Relaxed structures: InSbSeTe2

In a sheet of InSbSeTe2, a fraction x of the Se atoms was replaced by S. Every composition used one cell of 15 atoms with 3 of these sites, and the atoms and the in-plane lattice relaxed.

A sheet of InSbSeTe2, relaxed in PBEsol (GPAW):
15
Lattice="6.2467 3.6065 0 -6.2467 3.6065 0 0 0 19.9329" pbc="T T F"
Te 0 0 6.528
Te -2.082 3.607 6.528
Te 2.082 3.607 6.528
In -2.082 1.202 8.036
In 2.082 1.202 8.036
In 0 4.809 8.036
Te -4.164 2.404 9.99
Te 0 2.404 9.99
Te 4.164 2.404 9.99
Sb 0 0 11.984
Sb -2.082 3.607 11.984
Sb 2.082 3.607 11.984
Se -2.082 1.202 13.418
Se 2.082 1.202 13.418
Se 0 4.809 13.418

A sheet of In3Sb3Se2STe6, relaxed in PBEsol (GPAW):
15
Lattice="6.2269 3.5951 0 -6.2269 3.5951 0 0 0 19.9318" pbc="T T F"
Te 0.011 0.006 6.526
Te -2.086 3.601 6.526
Te 2.076 3.583 6.526
In -2.076 1.198 8.028
In 0 4.794 8.028
In 2.076 1.198 8.064
Te -0.017 2.407 9.997
Te 4.169 2.407 9.997
Te 2.076 5.972 9.997
Sb 0.029 0.017 11.998
Sb -2.104 3.612 11.998
Sb 2.076 3.562 11.998
S 2.076 1.198 13.257
Se -2.076 1.198 13.428
Se 0 4.794 13.428

A sheet of In3Sb3SeS2Te6, unstable to distortion according to a learned potential, relaxed in PBEsol (GPAW):
15
Lattice="6.2073 3.5838 0 -6.2073 3.5838 0 0 0 19.9046" pbc="T T F"
Te -6.195 3.577 6.515
Te -2.069 3.598 6.515
Te 2.057 3.577 6.515
In -2.069 1.195 8.007
In 2.069 1.195 8.049
In 0 4.778 8.049
Te -4.12 2.379 9.996
Te -0.018 2.379 9.996
Te 4.138 2.41 9.996
Sb -6.179 3.568 12.003
Sb -2.069 3.617 12.003
Sb 2.041 3.568 12.003
S 2.069 1.195 13.257
S 0 4.778 13.257
Se -2.069 1.195 13.429
